Relaxed structures: WMo3S8

In WMo3S8, one S atom in 24 (site 4 of 4) was replaced by As or Br. All runs used one cell of 36 atoms, in which the atoms and the lattice relaxed.

As substituting for S (site 4 of 4) in WMo3S8 (P-6m2), 1 in 24, relaxed in rVV10:
{"group": "P31m", "cell": {"a": 5.585, "c": 24.807}, "sites": [["As", "1a", 0, 0, 0.5703], ["Mo", "1a", 0, 0, 0.2498], ["Mo", "1a", 0, 0, 0.7502], ["Mo", "2b", "1/3", "2/3", 0.2498], ["Mo", "2b", "1/3", "2/3", 0.7502], ["Mo", "3c", 0, 0.6667, 0.0002], ["S", "1a", 0, 0, 0.0636], ["S", "1a", 0, 0, 0.4364], ["S", "1a", 0, 0, 0.9368], ["S", "2b", "1/3", "2/3", 0.0636], ["S", "2b", "1/3", "2/3", 0.435], ["S", "2b", "1/3", "2/3", 0.5622], ["S", "2b", "1/3", "2/3", 0.9368], ["S", "3c", 0, 0.6666, 0.8136], ["S", "3c", 0, 0.6666, 0.1865], ["S", "3c", 0, 0.6668, 0.3132], ["S", "3c", 0, 0.667, 0.6868], ["W", "3c", 0, 0.6652, 0.499]]}

Br substituting for S (site 4 of 4) in WMo3S8 (P-6m2), 1 in 24, spin-polarized, relaxed in rVV10:
{"group": "P31m", "cell": {"a": 5.57, "c": 24.999}, "sites": [["Br", "1a", 0, 0, 0.5728], ["Mo", "1a", 0, 0, 0.2488], ["Mo", "1a", 0, 0, 0.7519], ["Mo", "2b", "1/3", "2/3", 0.2489], ["Mo", "2b", "1/3", "2/3", 0.752], ["Mo", "3c", 0, 0.6668, 0.0003], ["S", "1a", 0, 0, 0.0634], ["S", "1a", 0, 0, 0.437], ["S", "1a", 0, 0, 0.9372], ["S", "2b", "1/3", "2/3", 0.0634], ["S", "2b", "1/3", "2/3", 0.4325], ["S", "2b", "1/3", "2/3", 0.5619], ["S", "2b", "1/3", "2/3", 0.9373], ["S", "3c", 0, 0.6659, 0.6888], ["S", "3c", 0, 0.6666, 0.1858], ["S", "3c", 0, 0.6669, 0.8151], ["S", "3c", 0, 0.6671, 0.312], ["W", "3c", 0, 0.6539, 0.4971]]}
